Relaxed structures: ZrPtSe4

In a sheet of ZrPtSe4, every Zr atom was replaced by V or Sn. Each began in the structure of ZrPtSe4, and the atoms and the in-plane lattice relaxed within its symmetry.

A sheet of VPtSe4, spin-polarized, unstable to distortion according to a learned potential, relaxed in PBEsol (VASP):
6
Lattice="-5.328 -3.0761 0 1.7428 -3.0186 0 0 0 16.1422" pbc="T T F"
Se -3.561 -4.069 6.609
Se -1.763 -1.018 6.621
Pt -1.793 -3.047 8.071
V 0 0 8.071
Se -3.565 -2.058 9.521
Se -0.024 -2.026 9.533

A sheet of VPtSe4, held on the lattice of ZrPtSe4, spin-polarized, relaxed in PBEsol (VASP):
6
Lattice="-5.2294 -3.0192 0 1.8613 -3.2239 0 0 0 15.7003" pbc="T T F"
Se -3.469 -4.152 6.413
Se -1.787 -1.031 6.462
Pt -1.684 -3.122 7.85
V 0 0 7.85
Se -3.443 -1.988 9.238
Se 0.101 -2.091 9.287
